Crystal record: Ni2BiCuIn8 (P422)

Ni2BiCuIn8 was derived from Ni2AgCuIn8 (P422; itself made from AgIn2 by substitution) by replacing Ag by Bi.

How was it computed?
The geometry is from r2SCAN (our DFT code, 500 eV cutoff) under symmetry constraints. Values from the hybrid HSE06 (our DFT code) and PBEsol (our DFT code) follow a separate relaxation.

Computing times, on virtual CPUs of a shared AMD EPYC server
Method | k-points | One run
r2SCAN (our DFT code) | 5×5×6 | 1.9 min on 1 CPU
PBEsol (our DFT code) | 5×5×6 | 79 s on 1 CPU
r2SCAN+rVV10 (our DFT code) | 5×5×6 | 66 s on 1 CPU
HSE06 (our DFT code) | 5×5×6 | 96 s on 8 CPUs
One run is the wall time to compute the 12-atom cell from scratch, at fixed geometry with those k-points, plus any analysis of its bands, orbitals and charges, which differs between methods.

A machine-learned potential finds that this structure, once disturbed, distorts and gains at least 15 meV per atom. The properties listed below are for a state with no moment on Ni. HSE06 tends to make a metal's bands too wide and its moments too large, so a GGA is often nearer to measurement. The density of states is a broadened average over interpolated bands, and can be 20% or more from the value at the Fermi level itself.

Where are the atoms?
The crystal is tetragonal (P422). Its primitive cell in POSCAR format:
Ni2BiCuIn8
1.0
6.8169 0 0
0 6.8169 0
0 0 5.5684
Ni Cu Bi In
2 1 1 8
Direct
0.5 0.5 0.5
0.5 0.5 0
0 0 0.5
0 0 0
0.1832 0.3793 0.2584
0.1832 0.6207 0.7416
0.3793 0.8168 0.2584
0.3793 0.1832 0.7416
0.6207 0.8168 0.7416
0.6207 0.1832 0.2584
0.8168 0.3793 0.7416
0.8168 0.6207 0.2584

What does the calculation predict?
Formation energy (eV/atom): r2SCAN gives 0.000, HSE06 gives −0.042, PBEsol gives −0.006
Volume per atom (Å³): r2SCAN gives 21.56, HSE06 gives 21.70, PBEsol gives 21.02
Density of states within 0.4 eV of E_F (states/eV per atom): r2SCAN gives 0.43, HSE06 gives 0.37, PBEsol gives 0.46
Highest phonon at Γ (cm⁻¹): PBEsol gives 194

It has no band gap in r2SCAN. It has none in HSE06 either. Local-orbital vdW-DF2 in the program SIESTA disagrees on the volume per atom, giving 26.78 Å³.

What is known of its stability?
At 0 K, r2SCAN finds a vibration that is very soft or unstable.